Relaxed structures: MgCo2Zn3Si2

Superlattices of MgCo2Zn3Si2 and MgCo2Zn3Sn2 were built with (0001) interfaces. Each has n planes of Si and then n of Sn, and n was varied. Each stands free: its atoms and lattice relaxed, so the two kinds of layer share one in-plane lattice. The two pure crystals are given unstrained, in the same structure.

MgCo2Zn3SnSi (P3m1), 1 + 1 superlattice, relaxed in PBEsol (GPAW):
{"group": "P3m1", "cell": {"a": 4.099, "c": 8.066}, "sites": [["Co", "1a", 0, 0, 0.3354], ["Co", "1c", "2/3", "1/3", 0.8227], ["Mg", "1a", 0, 0, 0.9961], ["Si", "1b", "1/3", "2/3", 0.813], ["Sn", "1b", "1/3", "2/3", 0.3188], ["Zn", "1a", 0, 0, 0.6491], ["Zn", "1c", "2/3", "1/3", 0.1465], ["Zn", "1c", "2/3", "1/3", 0.5137]]}

MgCo2Zn3SnSi (P3m1), 2 + 2 superlattice, relaxed in r2SCAN (VASP):
{"group": "P3m1", "cell": {"a": 4.099, "c": 16.319}, "sites": [["Co", "1a", 0, 0, 0.1642], ["Co", "1a", 0, 0, 0.6689], ["Co", "1c", "2/3", "1/3", 0.4128], ["Co", "1c", "2/3", "1/3", 0.9085], ["Mg", "1a", 0, 0, 0.5095], ["Mg", "1a", 0, 0, 0.9942], ["Si", "1b", "1/3", "2/3", 0.6641], ["Si", "1b", "1/3", "2/3", 0.9038], ["Sn", "1b", "1/3", "2/3", 0.1549], ["Sn", "1b", "1/3", "2/3", 0.4084], ["Zn", "1a", 0, 0, 0.3177], ["Zn", "1a", 0, 0, 0.8233], ["Zn", "1c", "2/3", "1/3", 0.0697], ["Zn", "1c", "2/3", "1/3", 0.2546], ["Zn", "1c", "2/3", "1/3", 0.5884], ["Zn", "1c", "2/3", "1/3", 0.7523]]}

MgCo2Zn3SnSi (P3m1), 2 + 2 superlattice, relaxed in PBEsol (GPAW):
{"group": "P3m1", "cell": {"a": 4.094, "c": 16.185}, "sites": [["Co", "1a", 0, 0, 0.1646], ["Co", "1a", 0, 0, 0.669], ["Co", "1c", "2/3", "1/3", 0.413], ["Co", "1c", "2/3", "1/3", 0.9085], ["Mg", "1a", 0, 0, 0.5092], ["Mg", "1a", 0, 0, 0.995], ["Si", "1b", "1/3", "2/3", 0.6645], ["Si", "1b", "1/3", "2/3", 0.9032], ["Sn", "1b", "1/3", "2/3", 0.1552], ["Sn", "1b", "1/3", "2/3", 0.4076], ["Zn", "1a", 0, 0, 0.3181], ["Zn", "1a", 0, 0, 0.8232], ["Zn", "1c", "2/3", "1/3", 0.0701], ["Zn", "1c", "2/3", "1/3", 0.2545], ["Zn", "1c", "2/3", "1/3", 0.5873], ["Zn", "1c", "2/3", "1/3", 0.7524]]}

MgCo2Zn3Sn2 (P3m1), unstable to distortion according to a learned potential, relaxed in PBEsol (GPAW):
{"group": "P3m1", "cell": {"a": 4.259, "c": 8.071}, "sites": [["Co", "1a", 0, 0, 0.3339], ["Co", "1b", "1/3", "2/3", 0.8253], ["Mg", "1a", 0, 0, 0.0073], ["Sn", "1c", "2/3", "1/3", 0.319], ["Sn", "1c", "2/3", "1/3", 0.8115], ["Zn", "1a", 0, 0, 0.6378], ["Zn", "1b", "1/3", "2/3", 0.1488], ["Zn", "1b", "1/3", "2/3", 0.5117]]}
